Relaxed structures: TiCl3

Sheets with different numbers of (0001) layers were taken from layered TiCl3, stacked as in the bulk. Each sheet stands free in vacuum, and its atoms and in-plane lattice relaxed.

TiCl3 (R-3), spin-polarized, relaxed in PBE+D3(BJ):
{"group": "R-3", "cell": {"a": 5.955, "c": 17.611}, "sites": [["Cl", "18f", 0.0003, 0.342, 0.9203], ["Ti", "6c", 0, 0, 0.3334]]}

A sheet of TiCl3 (R-3), 1 layer, spin-polarized, relaxed in PBE+D3(BJ):
8
Lattice="5.9712 0 0 -2.9856 5.1712 0 0 0 15.8083" pbc="T T F"
Cl 2.052 0 6.494
Cl -1.026 1.777 6.494
Cl 1.96 3.394 6.494
Ti 2.986 1.724 7.904
Ti 0 3.447 7.904
Cl 3.919 0 9.314
Cl 1.026 1.777 9.314
Cl -1.96 3.394 9.314

A sheet of TiCl3 (R-3), 2 layers, spin-polarized, relaxed in PBE+D3(BJ):
16
Lattice="5.9633 0 0 -2.9816 5.1644 0 0 0 21.6789" pbc="T T F"
Cl 2.047 0 6.483
Cl -1.023 1.773 6.483
Cl 1.958 3.392 6.483
Ti 2.982 1.721 7.894
Ti 0 3.443 7.895
Cl 3.921 0.001 9.298
Cl 1.022 1.768 9.298
Cl 4.002 3.395 9.298
Cl -0.94 1.72 12.381
Cl 1.962 3.49 12.381
Cl -1.022 5.118 12.381
Ti 0 0 13.785
Ti 0 3.443 13.784
Cl 0.935 1.722 15.196
Cl -1.958 3.494 15.196
Cl 1.023 5.113 15.196

A sheet of TiCl3 (R-3), 3 layers, spin-polarized, relaxed in PBE+D3(BJ):
24
Lattice="5.9606 0 0 -2.9803 5.1621 0 0 0 27.5495" pbc="T T F"
Cl 2.045 0 6.479
Cl -1.022 1.771 6.479
Cl 1.957 3.391 6.479
Ti 2.98 1.721 7.891
Ti 0 3.441 7.892
Cl 3.92 0.001 9.295
Cl 1.021 1.766 9.295
Cl 4 3.395 9.295
Cl -0.94 1.719 12.371
Cl 1.962 3.488 12.371
Cl -1.021 5.117 12.371
Ti 0 0 13.776
Ti 0 3.441 13.774
Cl 0.94 1.722 15.179
Cl -1.959 3.487 15.179
Cl 1.019 5.115 15.179
Cl 1.961 0.047 18.254
Cl 4.94 1.675 18.254
Cl 2.04 3.44 18.254
Ti 0 0 19.657
Ti 2.98 1.721 19.659
Cl 4.003 0.05 21.07
Cl 1.022 1.67 21.07
Cl 3.915 3.442 21.07
